Relaxed structures: TaNb3Mo4

One point defect at a time was put into TaNb3Mo4: Nb vacancy (site 1 of 2); Mo vacancy (next to 4 Nb and 4 Ta). The perfect cell has 32 atoms. Its lattice was held, and the atoms relaxed.

A neutral Nb vacancy (site 1 of 2) in TaNb3Mo4 (Pmmm), 32-atom cell, relaxed in r2SCAN:
{"group": "Fmmm", "cell": {"a": 9.093, "b": 12.88, "c": 18.213}, "sites": [["Mo", "16k", 0.25, 0.1251, 0.25], ["Mo", "16m", 0, 0.1228, 0.3772], ["Mo", "16m", 0, 0.1262, 0.1239], ["Mo", "16o", 0.2456, 0.124, 0.5], ["Nb", "4a", 0, 0, 0], ["Nb", "8h", 0, 0.2484, 0.5], ["Nb", "16j", 0.25, 0.25, 0.1244], ["Nb", "16n", 0.2498, 0, 0.375], ["Ta", "8c", 0, 0.25, 0.25], ["Ta", "8i", 0, 0, 0.2506]]}

A neutral Nb vacancy (site 1 of 2) in TaNb3Mo4 (Pmmm), 32-atom cell, relaxed in PBEsol:
{"group": "Fmmm", "cell": {"a": 9.026, "b": 12.786, "c": 18.081}, "sites": [["Mo", "16k", 0.25, 0.1251, 0.25], ["Mo", "16m", 0, 0.123, 0.1229], ["Mo", "16m", 0, 0.126, 0.3761], ["Mo", "16o", 0.246, 0.1241, 0], ["Nb", "4b", 0, 0, 0.5], ["Nb", "8h", 0, 0.2486, 0], ["Nb", "16j", 0.25, 0.25, 0.1243], ["Nb", "16n", 0.2495, 0, 0.1249], ["Ta", "8c", 0, 0.25, 0.25], ["Ta", "8i", 0, 0, 0.2494]]}

A neutral Mo vacancy (next to 4 Nb and 4 Ta) in TaNb3Mo4 (Pmmm), 32-atom cell, relaxed in r2SCAN:
{"group": "Fmmm", "cell": {"a": 9.093, "b": 12.88, "c": 18.213}, "sites": [["Mo", "4b", 0, 0, 0.5], ["Mo", "8c", 0, 0.25, 0.25], ["Mo", "8h", 0, 0.2495, 0.5], ["Mo", "8i", 0, 0, 0.2492], ["Mo", "16j", 0.25, 0.25, 0.1241], ["Mo", "16n", 0.2496, 0, 0.3747], ["Nb", "16k", 0.25, 0.1253, 0.25], ["Nb", "16m", 0, 0.1231, 0.1224], ["Nb", "16m", 0, 0.1258, 0.3761], ["Ta", "16o", 0.2464, 0.1241, 0]]}

A neutral Mo vacancy (next to 4 Nb and 4 Ta) in TaNb3Mo4 (Pmmm), 32-atom cell, relaxed in PBEsol:
{"group": "Fmmm", "cell": {"a": 9.026, "b": 12.786, "c": 18.081}, "sites": [["Mo", "4b", 0, 0, 0.5], ["Mo", "8c", 0, 0.25, 0.25], ["Mo", "8h", 0, 0.2493, 0.5], ["Mo", "8i", 0, 0, 0.2491], ["Mo", "16j", 0.25, 0.25, 0.1242], ["Mo", "16n", 0.2495, 0, 0.3745], ["Nb", "16k", 0.25, 0.1253, 0.25], ["Nb", "16m", 0, 0.1231, 0.1226], ["Nb", "16m", 0, 0.1258, 0.3759], ["Ta", "16o", 0.2463, 0.124, 0]]}
